Relaxed structures: HfMoSn3Se10

Sheets with different numbers of layers were taken from layered HfMoSn3Se10, stacked as in the bulk. Each sheet stands free in vacuum, and its atoms and in-plane lattice relaxed.

HfMoSn3Se10 (Cm), relaxed in rVV10 (our DFT code):
{"group": "Cm", "cell": {"a": 23.6, "b": 3.793, "c": 9.036, "beta": 106.86}, "sites": [["Hf", "2a", 0.4938, 0.5, 0.0113], ["Mo", "2a", 0.4101, 0, 0.2064], ["Se", "2a", 0.0088, 0, 0.718], ["Se", "2a", 0.0796, 0.5, 0.0968], ["Se", "2a", 0.1118, 0.5, 0.5096], ["Se", "2a", 0.1868, 0, 0.8974], ["Se", "2a", 0.2089, 0, 0.2988], ["Se", "2a", 0.287, 0.5, 0.687], ["Se", "2a", 0.3279, 0.5, 0.1094], ["Se", "2a", 0.392, 0, 0.4629], ["Se", "2a", 0.4114, 0, 0.9119], ["Se", "2a", 0.4892, 0.5, 0.3027], ["Sn", "2a", 0.0975, 0.5, 0.8049], ["Sn", "2a", 0.1997, 0, 0.6014], ["Sn", "2a", 0.2956, 0.5, 0.3816]]}

HfMoSn3Se10 (Cm), relaxed in rev-vdW-DF2 (CP2K):
{"group": "Cm", "cell": {"a": 23.495, "b": 3.767, "c": 9.018, "beta": 106.3}, "sites": [["Hf", "2a", 0.4942, 0.5, 0.0139], ["Mo", "2a", 0.4105, 0, 0.2013], ["Se", "2a", 0.0083, 0, 0.7224], ["Se", "2a", 0.0791, 0.5, 0.0999], ["Se", "2a", 0.1114, 0.5, 0.5111], ["Se", "2a", 0.1868, 0, 0.8973], ["Se", "2a", 0.2092, 0, 0.2985], ["Se", "2a", 0.2872, 0.5, 0.6848], ["Se", "2a", 0.3283, 0.5, 0.1075], ["Se", "2a", 0.3914, 0, 0.4604], ["Se", "2a", 0.4121, 0, 0.9116], ["Se", "2a", 0.4885, 0.5, 0.3029], ["Sn", "2a", 0.0974, 0.5, 0.8074], ["Sn", "2a", 0.1995, 0, 0.6003], ["Sn", "2a", 0.2965, 0.5, 0.3806]]}

A sheet of HfMoSn3Se10 (Cm), 1 layer, unstable to distortion according to a learned potential, relaxed in r2SCAN+rVV10 (our DFT code):
15
Lattice="16.4261 -0.0118 0 -0.4154 3.6826 0 0 0 16.4263" pbc="T T F"
Se 10.884 1.228 6.506
Se 7.339 2.693 6.454
Se 14.062 3.451 6.655
Se 0.975 1.975 6.756
Se 4.05 0.457 6.887
Sn 6.45 0.728 8.041
Sn 9.537 2.941 8.068
Sn 13.049 1.472 8.167
Hf 0.149 0.017 8.35
Mo 2.863 2.188 8.49
Se 8.619 0.972 9.652
Se 5.031 2.432 9.682
Se 11.678 3.182 9.719
Se 15.198 1.714 9.856
Se 2.191 0.247 10.018

A sheet of HfMoSn3Se10 (Cm), 1 layer, unstable to distortion according to a learned potential, relaxed in rVV10 (our DFT code):
15
Lattice="16.7919 -0.0088 0 -0.4239 3.758 0 0 0 16.4263" pbc="T T F"
Se 7.514 2.75 6.313
Se 11.159 1.259 6.394
Se 14.439 3.532 6.632
Se 0.984 2.014 6.841
Se 4.048 0.457 6.937
Sn 6.606 0.745 7.917
Sn 9.773 3.005 7.986
Sn 13.355 1.506 8.135
Hf 0.147 0.017 8.443
Mo 2.971 2.238 8.616
Se 8.824 0.995 9.593
Se 5.129 2.482 9.717
Se 11.925 3.248 9.71
Se 15.512 1.75 9.93
Se 2.19 0.247 10.137

A sheet of HfMoSn3Se10 (Cm), 1 layer, unstable to distortion according to a learned potential, relaxed in rev-vdW-DF2 (CP2K):
15
Lattice="16.6873 -0.0076 0 -0.421 3.7324 0 0 0 16.4263" pbc="T T F"
Se 7.461 2.732 6.341
Se 11.093 1.251 6.422
Se 14.37 3.511 6.641
Se 0.965 1.999 6.802
Se 4.027 0.454 6.9
Sn 6.544 0.738 7.952
Sn 9.705 2.985 8.015
Sn 13.284 1.498 8.159
Hf 0.16 0.018 8.42
Mo 2.908 2.218 8.553
Se 8.756 0.988 9.627
Se 5.068 2.462 9.709
Se 11.863 3.228 9.738
Se 15.466 1.745 9.923
Se 2.194 0.247 10.098

A sheet of HfMoSn3Se10 (Cm), 2 layers, relaxed in r2SCAN+rVV10 (our DFT code):
30
Lattice="16.4437 -0.0094 0 -0.4153 3.6816 0 0 0 22.4974" pbc="T T F"
Se 7.362 2.695 6.444
Se 10.893 1.229 6.483
Se 1.008 1.978 6.643
Se 14.066 3.451 6.583
Se 4.09 0.461 6.82
Sn 6.463 0.729 8.027
Sn 13.076 1.475 8.117
Sn 9.558 2.942 8.054
Hf 0.175 0.02 8.23
Mo 2.872 2.188 8.411
Se 8.637 0.974 9.643
Se 15.251 1.72 9.748
Se 5.021 2.431 9.651
Se 11.707 3.185 9.691
Se 2.206 0.249 9.923
Se 7.382 2.697 12.701
Se 13.84 3.425 12.72
Se 4.444 0.501 12.779
Se 0.875 1.963 12.782
Se 10.589 1.195 12.907
Sn 12.906 1.456 14.29
Hf 6.625 0.747 14.351
Sn 3.073 2.211 14.359
Mo 9.269 2.91 14.38
Sn 15.986 3.667 14.368
Se 11.431 3.154 15.789
Se 15.065 1.699 15.942
Se 5.312 2.463 15.911
Se 2.163 0.244 15.95
Se 8.711 0.983 15.971

A sheet of HfMoSn3Se10 (Cm), 2 layers, relaxed in rVV10 (our DFT code):
30
Lattice="16.8296 -0.0009 0 -0.4231 3.751 0 0 0 22.4974" pbc="T T F"
Se 7.576 2.754 6.422
Se 11.168 1.26 6.499
Se 14.421 3.526 6.595
Se 1.038 2.016 6.66
Se 4.149 0.468 6.851
Sn 6.631 0.748 8.006
Sn 9.809 3.006 8.114
Sn 13.406 1.512 8.171
Hf 0.197 0.022 8.253
Mo 2.971 2.234 8.485
Se 8.836 0.997 9.72
Se 5.078 2.472 9.732
Se 15.655 1.766 9.803
Se 11.995 3.252 9.802
Se 2.218 0.25 10
Se 7.528 2.749 12.616
Se 14.191 3.5 12.628
Se 4.577 0.516 12.726
Se 0.894 2 12.74
Se 10.8 1.218 12.803
Sn 13.202 1.489 14.21
Hf 6.791 0.766 14.32
Sn 3.143 2.254 14.343
Mo 9.471 2.968 14.283
Sn 16.359 3.745 14.37
Se 11.626 3.211 15.735
Se 8.91 1.005 15.936
Se 5.484 2.518 15.899
Se 2.215 0.25 15.987
Se 15.385 1.735 15.957

A sheet of HfMoSn3Se10 (Cm), 2 layers, relaxed in rev-vdW-DF2 (CP2K):
30
Lattice="16.7328 -0.0024 0 -0.421 3.7323 0 0 0 22.4974" pbc="T T F"
Se 7.512 2.737 6.399
Se 11.109 1.253 6.479
Se 14.365 3.51 6.597
Se 1.003 2.003 6.662
Se 4.099 0.462 6.831
Sn 6.57 0.741 7.992
Sn 9.74 2.989 8.087
Sn 13.333 1.504 8.166
Hf 0.194 0.022 8.267
Mo 2.921 2.219 8.453
Se 8.771 0.989 9.696
Se 5.035 2.458 9.71
Se 15.579 1.757 9.807
Se 11.918 3.234 9.785
Se 2.21 0.249 9.985
Se 14.113 3.482 12.622
Se 4.583 0.517 12.724
Se 0.91 1.993 12.734
Se 7.504 2.736 12.666
Se 10.716 1.209 12.836
Sn 13.121 1.48 14.189
Hf 6.761 0.763 14.329
Sn 3.155 2.246 14.342
Mo 9.432 2.954 14.363
Sn 16.28 3.726 14.365
Se 11.557 3.194 15.765
Se 15.303 1.726 15.947
Se 5.465 2.506 15.907
Se 2.22 0.25 15.983
Se 8.824 0.995 15.976
